Monoclinic VIr2Ni2 from first principles

This crystal was derived from WPt2Ni2 (C2/m) by replacing W by V, then replacing Pt by Ir.

How was it computed?
We optimised the atoms and lattice with plane-wave r2SCAN in our DFT code, keeping the symmetry. For comparison we relaxed it with the hybrid HSE06 (our DFT code) and PBEsol (our DFT code).

Computing times, on virtual CPUs of a shared AMD EPYC server
Method | k-points | One run
r2SCAN (our DFT code) | 12×12×9 | 2.2 min on 1 CPU
PBEsol (our DFT code) | 12×12×9 | 67 s on 1 CPU
r2SCAN+rVV10 (our DFT code) | 12×12×9 | 1.7 min on 2 CPUs
HSE06 (our DFT code) | 10×10×7 | 50 s on 6 CPUs
RPA@r2SCAN (VASP) | n/a | not given
One run is the wall time to compute the 5-atom cell from scratch, at fixed geometry with those k-points, plus any analysis of its bands, orbitals and charges, which differs between methods. The RPA's time for a cell covers about twenty starts of its program, on the primitive cell and several k-meshes, which count as one run.

The properties listed below are for a state with no moment on Ni. HSE06 tends to make a metal's bands too wide and its moments too large, so a GGA is often nearer to measurement. The density of states is a broadened average over interpolated bands, and can be 20% or more from the value at the Fermi level itself. A review of the runs doubts the density of states, as the average over energy may be far from the value at the Fermi level itself, and can even change the other way.

Where are the atoms?
Monoclinic, C2/m (No. 12), with a = 8.140 Å, b = 3.690 Å, c = 5.740 Å, β = 133.6°
Ni 4i (0.198, 0, 0.591)
V 2a (0, 0, 0)
Ir 4i (0.405, 0, 0.205)

What does the calculation predict?
Property | Method and value
Formation energy (eV/atom) | r2SCAN gives −0.255, HSE06 gives −0.206, PBEsol gives −0.253
Volume per atom (Å³) | r2SCAN gives 12.49, HSE06 gives 12.35, PBEsol gives 12.34
Bulk modulus (GPa) | HSE06 gives 297, PBEsol gives 295
Density of states at E_F (states/eV per atom) | r2SCAN gives 1.22, HSE06 gives 0.66, PBEsol gives 1.29
Shear modulus (GPa) | HSE06 gives 125, PBEsol gives 129
Debye temperature from elasticity (K) | HSE06 gives 418, PBEsol gives 425

It has no band gap in r2SCAN, and the states at the Fermi level are mainly Ni d and Ir d. It has none in HSE06 either.

What is known of its stability?
At 0 K, r2SCAN finds no imaginary vibration at the zone centre. The RPA's numerical error is about 5 meV per atom in a crystal with a clear gap and 15 in one without, or at times three times that, so it doesn't resolve smaller differences. Its formation energies count from magnetic elements whose own energies can be 0.1 to 0.2 eV per atom off. In RPA@r2SCAN (VASP), at the r2SCAN geometry, this crystal's formation energy from the elements is −0.243 eV/atom.